Relaxed structures: Sc2C

In Sc2C, one Sc atom in 18 was replaced by Ag, Cd or Pb. All runs used one cell of 27 atoms, in which the atoms and the lattice relaxed.

Ag substituting for Sc in Sc2C (P-3m1), 1 in 18, relaxed in r2SCAN:
{"group": "R3m", "cell": {"a": 9.948, "c": 16.822}, "sites": [["Ag", "3a", 0, 0, 0.1433], ["C", "9b", 0.1001, 0.5501, 0.8917], ["C", "9b", 0.1098, 0.5549, 0.2213], ["C", "9b", 0.1107, 0.5553, 0.5577], ["Sc", "3a", 0, 0, 0.4818], ["Sc", "3a", 0, 0, 0.8165], ["Sc", "9b", 0.2167, 0.1084, 0.2917], ["Sc", "9b", 0.2201, 0.11, 0.6286], ["Sc", "9b", 0.2215, 0.443, 0.6297], ["Sc", "18c", 0.0006, 0.3303, 0.1494]]}

Ag substituting for Sc in Sc2C (P-3m1), 1 in 18, relaxed in PBEsol:
{"group": "R3m", "cell": {"a": 9.842, "c": 16.678}, "sites": [["Ag", "3a", 0, 0, 0.1477], ["C", "9b", 0.1012, 0.5506, 0.891], ["C", "9b", 0.1095, 0.5547, 0.2211], ["C", "9b", 0.1103, 0.5552, 0.5578], ["Sc", "3a", 0, 0, 0.4816], ["Sc", "3a", 0, 0, 0.8161], ["Sc", "9b", 0.2175, 0.1087, 0.2922], ["Sc", "9b", 0.2205, 0.1102, 0.6283], ["Sc", "9b", 0.2217, 0.4433, 0.6299], ["Sc", "18c", 0.0029, 0.3362, 0.8156]]}

Ag substituting for Sc in Sc2C (P-3m1), 1 in 18, relaxed in r2SCAN+SOC:
{"group": "R3m", "cell": {"a": 9.95, "c": 16.82}, "sites": [["Ag", "3a", 0, 0, 0.1434], ["C", "9b", 0.1002, 0.5501, 0.8917], ["C", "9b", 0.1097, 0.5549, 0.2212], ["C", "9b", 0.1107, 0.5553, 0.5577], ["Sc", "3a", 0, 0, 0.4818], ["Sc", "3a", 0, 0, 0.8166], ["Sc", "9b", 0.2167, 0.1083, 0.2917], ["Sc", "9b", 0.2201, 0.11, 0.6286], ["Sc", "9b", 0.2215, 0.4431, 0.6297], ["Sc", "18c", 0.0006, 0.3303, 0.1494]]}

Ag substituting for Sc in Sc2C (P-3m1), 1 in 18, relaxed in HSE06:
{"group": "R3m", "cell": {"a": 9.944, "c": 16.818}, "sites": [["Ag", "3a", 0, 0, 0.8109], ["C", "9b", 0.0996, 0.5498, 0.5587], ["C", "9b", 0.11, 0.555, 0.8878], ["C", "9b", 0.1109, 0.5554, 0.2242], ["Sc", "3a", 0, 0, 0.1484], ["Sc", "3a", 0, 0, 0.4832], ["Sc", "9b", 0.217, 0.1085, 0.9583], ["Sc", "9b", 0.2202, 0.1101, 0.2951], ["Sc", "9b", 0.2213, 0.4426, 0.2959], ["Sc", "18c", 0.0012, 0.3304, 0.8162]]}

Cd substituting for Sc in Sc2C (P-3m1), 1 in 18, relaxed in r2SCAN:
{"group": "R3m", "cell": {"a": 9.969, "c": 16.842}, "sites": [["C", "9b", 0.1013, 0.5506, 0.8913], ["C", "9b", 0.1101, 0.5551, 0.2222], ["C", "9b", 0.1102, 0.5551, 0.5574], ["Cd", "3a", 0, 0, 0.1359], ["Sc", "3a", 0, 0, 0.4825], ["Sc", "3a", 0, 0, 0.8168], ["Sc", "9b", 0.2173, 0.1087, 0.2921], ["Sc", "9b", 0.2207, 0.1103, 0.6293], ["Sc", "9b", 0.2215, 0.443, 0.6295], ["Sc", "18c", 0.0006, 0.3349, 0.8166]]}

Cd substituting for Sc in Sc2C (P-3m1), 1 in 18, relaxed in PBEsol:
{"group": "R3m", "cell": {"a": 9.862, "c": 16.704}, "sites": [["C", "9b", 0.1018, 0.5509, 0.8908], ["C", "9b", 0.1098, 0.5549, 0.5576], ["C", "9b", 0.11, 0.555, 0.2222], ["Cd", "3a", 0, 0, 0.1388], ["Sc", "3a", 0, 0, 0.4823], ["Sc", "3a", 0, 0, 0.8166], ["Sc", "9b", 0.2178, 0.1089, 0.2924], ["Sc", "9b", 0.2208, 0.1104, 0.6291], ["Sc", "9b", 0.2217, 0.4434, 0.6297], ["Sc", "18c", 0.0002, 0.3341, 0.8162]]}

Cd substituting for Sc in Sc2C (P-3m1), 1 in 18, relaxed in r2SCAN+SOC:
{"group": "R3m", "cell": {"a": 9.969, "c": 16.842}, "sites": [["C", "9b", 0.1013, 0.5507, 0.5579], ["C", "9b", 0.1101, 0.5551, 0.8889], ["C", "9b", 0.1102, 0.5551, 0.2241], ["Cd", "3a", 0, 0, 0.8027], ["Sc", "3a", 0, 0, 0.1492], ["Sc", "3a", 0, 0, 0.4835], ["Sc", "9b", 0.2174, 0.1087, 0.9588], ["Sc", "9b", 0.2206, 0.1103, 0.2959], ["Sc", "9b", 0.2215, 0.4431, 0.2961], ["Sc", "18c", 0.0006, 0.3349, 0.4832]]}

Cd substituting for Sc in Sc2C (P-3m1), 1 in 18, relaxed in HSE06:
{"group": "R3m", "cell": {"a": 9.963, "c": 16.821}, "sites": [["C", "9b", 0.1011, 0.5505, 0.8914], ["C", "9b", 0.1103, 0.5551, 0.222], ["C", "9b", 0.1104, 0.5552, 0.5574], ["Cd", "3a", 0, 0, 0.1371], ["Sc", "3a", 0, 0, 0.4824], ["Sc", "3a", 0, 0, 0.8167], ["Sc", "9b", 0.2177, 0.1088, 0.2922], ["Sc", "9b", 0.2207, 0.1103, 0.6292], ["Sc", "9b", 0.2213, 0.4426, 0.6292], ["Sc", "18c", 0.0006, 0.3352, 0.8167]]}

Pb substituting for Sc in Sc2C (P-3m1), 1 in 18, relaxed in r2SCAN:
{"group": "R3m", "cell": {"a": 9.998, "c": 16.83}, "sites": [["C", "9b", 0.1003, 0.5501, 0.8934], ["C", "9b", 0.1098, 0.5549, 0.558], ["C", "9b", 0.111, 0.2219, 0.5558], ["Pb", "3a", 0, 0, 0.1229], ["Sc", "3a", 0, 0, 0.4825], ["Sc", "3a", 0, 0, 0.8183], ["Sc", "9b", 0.2172, 0.1086, 0.2922], ["Sc", "9b", 0.219, 0.1095, 0.6302], ["Sc", "9b", 0.2198, 0.4396, 0.6288], ["Sc", "18c", 0.0003, 0.3342, 0.8168]]}

Pb substituting for Sc in Sc2C (P-3m1), 1 in 18, relaxed in PBEsol:
{"group": "R3m", "cell": {"a": 9.895, "c": 16.681}, "sites": [["C", "9b", 0.1012, 0.5506, 0.8923], ["C", "9b", 0.1095, 0.5548, 0.5578], ["C", "9b", 0.1109, 0.2219, 0.556], ["Pb", "3a", 0, 0, 0.1273], ["Sc", "3a", 0, 0, 0.4824], ["Sc", "3a", 0, 0, 0.8179], ["Sc", "9b", 0.2179, 0.109, 0.2925], ["Sc", "9b", 0.2194, 0.1097, 0.6301], ["Sc", "9b", 0.2202, 0.4404, 0.6291], ["Sc", "18c", 0.0004, 0.3344, 0.1498]]}

Pb substituting for Sc in Sc2C (P-3m1), 1 in 18, relaxed in r2SCAN+SOC:
{"group": "R3m", "cell": {"a": 9.998, "c": 16.847}, "sites": [["C", "9b", 0.099, 0.5495, 0.561], ["C", "9b", 0.1096, 0.5548, 0.2246], ["C", "9b", 0.111, 0.222, 0.2224], ["Pb", "3a", 0, 0, 0.7858], ["Sc", "3a", 0, 0, 0.1492], ["Sc", "3a", 0, 0, 0.4851], ["Sc", "9b", 0.2167, 0.1083, 0.9587], ["Sc", "9b", 0.2183, 0.1091, 0.297], ["Sc", "9b", 0.2198, 0.4395, 0.2953], ["Sc", "18c", 0.0009, 0.3352, 0.4838]]}

Pb substituting for Sc in Sc2C (P-3m1), 1 in 18, relaxed in HSE06:
{"group": "R3m", "cell": {"a": 9.988, "c": 16.795}, "sites": [["C", "9b", 0.101, 0.5505, 0.5597], ["C", "9b", 0.1102, 0.5551, 0.2248], ["C", "9b", 0.1109, 0.2218, 0.2224], ["Pb", "3a", 0, 0, 0.7915], ["Sc", "3a", 0, 0, 0.149], ["Sc", "3a", 0, 0, 0.4849], ["Sc", "9b", 0.2174, 0.1087, 0.9589], ["Sc", "9b", 0.2192, 0.1096, 0.2967], ["Sc", "9b", 0.2196, 0.4392, 0.2954], ["Sc", "18c", 0.0003, 0.3343, 0.4835]]}
